Relaxed structures: ErTiSi

Biaxial strain was applied to ErTiSi in the (110) plane. Positive strain is tensile. The atoms and the rest of the lattice relaxed, so that the only stress is the imposed one.

ErTiSi (P4/nmm), spin-polarized, relaxed in PBEsol:
{"group": "P4/nmm", "origin": 2, "cell": {"a": 3.983, "c": 7.528}, "sites": [["Er", "2c", 0.25, 0.25, 0.6591], ["Si", "2c", 0.25, 0.25, 0.2347], ["Ti", "2a", 0.25, 0.75, 0]]}

ErTiSi (P4/nmm), spin-polarized, relaxed in r2SCAN (doubtful):
{"group": "P4/nmm", "origin": 2, "cell": {"a": 4.025, "c": 7.644}, "sites": [["Er", "2c", 0.25, 0.25, 0.6582], ["Si", "2c", 0.25, 0.25, 0.2368], ["Ti", "2a", 0.25, 0.75, 0]]}

ErTiSi (P4/nmm), +1.6% biaxial strain in the (110) plane, spin-polarized, relaxed in PBEsol:
{"group": "Cmme", "cell": {"a": 5.587, "b": 5.722, "c": 7.648}, "sites": [["Er", "4g", 0, 0.25, 0.661], ["Si", "4g", 0, 0.25, 0.2321], ["Ti", "4a", 0.25, 0, 0]]}

ErTiSi (P4/nmm), +1.6% biaxial strain in the (110) plane, spin-polarized, relaxed in r2SCAN (doubtful):
{"group": "Cmme", "cell": {"a": 5.613, "b": 5.783, "c": 7.767}, "sites": [["Er", "4g", 0, 0.25, 0.6551], ["Si", "4g", 0, 0.25, 0.2348], ["Ti", "4a", 0.25, 0, 0]]}

ErTiSi (P4/nmm), +2.4% biaxial strain in the (110) plane, spin-polarized, relaxed in PBEsol:
{"group": "Cmme", "cell": {"a": 5.57, "b": 5.768, "c": 7.708}, "sites": [["Er", "4g", 0, 0.25, 0.6624], ["Si", "4g", 0, 0.25, 0.2302], ["Ti", "4a", 0.25, 0, 0]]}

ErTiSi (P4/nmm), +2.4% biaxial strain in the (110) plane, other dimensions held, spin-polarized, relaxed in PBEsol:
{"group": "Cmme", "cell": {"a": 5.632, "b": 5.768, "c": 7.708}, "sites": [["Er", "4g", 0, 0.25, 0.6633], ["Si", "4g", 0, 0.25, 0.2294], ["Ti", "4a", 0.25, 0, 0]]}
